Relaxed structures: Ta2WMo

Films of Ta2WMo with (110) faces were cut to different thicknesses. Each has the bulk's composition, and bare surfaces. The in-plane lattice was held at the bulk's, and all atoms relaxed.

Ta2WMo (P4/mmm), relaxed in PBEsol (Quantum ESPRESSO):
{"group": "P4/mmm", "cell": {"a": 3.198, "c": 6.404}, "sites": [["Mo", "1d", 0.5, 0.5, 0.5], ["Ta", "2g", 0, 0, 0.2515], ["W", "1c", 0.5, 0.5, 0]]}

The (110) surface of Ta2WMo (P4/mmm), 4.5 Å film, relaxed in r2SCAN (VASP):
8
Lattice="6.4552 0 0 0 4.5578 0 0 0 15.2635" pbc="T T F"
W 0 0 6.586
Mo 3.228 0 6.562
Ta 1.612 2.279 6.564
Ta 4.843 2.279 6.564
Ta 1.612 0 8.7
Ta 4.843 0 8.7
W 0 2.279 8.677
Mo 3.228 2.279 8.702

The (110) surface of Ta2WMo (P4/mmm), 4.5 Å film, relaxed in PBEsol (Quantum ESPRESSO):
8
Lattice="6.4037 0 0 0 4.5221 0 0 0 15.2635" pbc="T T F"
W 0 0 6.591
Mo 3.202 0 6.58
Ta 1.602 2.261 6.566
Ta 4.802 2.261 6.566
Ta 1.602 0 8.698
Ta 4.802 0 8.698
W 0 2.261 8.672
Mo 3.202 2.261 8.684

The (110) surface of Ta2WMo (P4/mmm), 6.8 Å film, relaxed in r2SCAN (VASP):
12
Lattice="6.4552 0 0 0 4.5578 0 0 0 17.527" pbc="T T F"
W 0 0 6.536
Mo 3.228 0 6.496
Ta 1.614 2.279 6.524
Ta 4.841 2.279 6.524
Ta 1.623 0 8.764
Ta 4.833 0 8.764
W 0 2.279 8.764
Mo 3.228 2.279 8.764
W 0 0 10.991
Mo 3.228 0 11.031
Ta 1.614 2.279 11.003
Ta 4.841 2.279 11.003

The (110) surface of Ta2WMo (P4/mmm), 6.8 Å film, relaxed in PBEsol (Quantum ESPRESSO):
12
Lattice="6.4037 0 0 0 4.5221 0 0 0 17.527" pbc="T T F"
Mo 3.202 0 6.527
Ta 1.605 2.261 6.533
Ta 4.799 2.261 6.533
W 0 0 6.557
Ta 1.611 0 8.764
Ta 4.793 0 8.764
W 0 2.261 8.764
Mo 3.202 2.261 8.764
W 0 0 10.97
Mo 3.202 0 11
Ta 1.605 2.261 10.994
Ta 4.799 2.261 10.994

The (110) surface of Ta2WMo (P4/mmm), 9.1 Å film, relaxed in r2SCAN (VASP):
16
Lattice="6.4552 0 0 0 4.5578 0 0 0 19.7906" pbc="T T F"
W 0 0 6.532
Mo 3.228 0 6.488
Ta 1.611 2.279 6.541
Ta 4.844 2.279 6.541
Ta 1.625 0 8.746
Ta 4.831 0 8.746
W 0 2.279 8.75
Mo 3.228 2.279 8.74
W 0 0 11.041
Ta 1.625 2.279 11.045
Ta 4.831 2.279 11.045
Mo 3.228 0 11.051
Ta 1.611 0 13.25
Ta 4.844 0 13.25
W 0 2.279 13.259
Mo 3.228 2.279 13.303

The (110) surface of Ta2WMo (P4/mmm), 9.1 Å film, relaxed in PBEsol (Quantum ESPRESSO):
16
Lattice="6.4037 0 0 0 4.5221 0 0 0 19.7906" pbc="T T F"
Mo 3.202 0 6.529
W 0 0 6.562
Ta 1.601 2.261 6.553
Ta 4.802 2.261 6.553
Mo 3.202 2.261 8.748
Ta 1.613 0 8.756
Ta 4.791 0 8.756
W 0 2.261 8.758
W 0 0 11.033
Mo 3.202 0 11.043
Ta 1.613 2.261 11.035
Ta 4.791 2.261 11.035
Ta 1.601 0 13.237
Ta 4.802 0 13.237
W 0 2.261 13.228
Mo 3.202 2.261 13.262
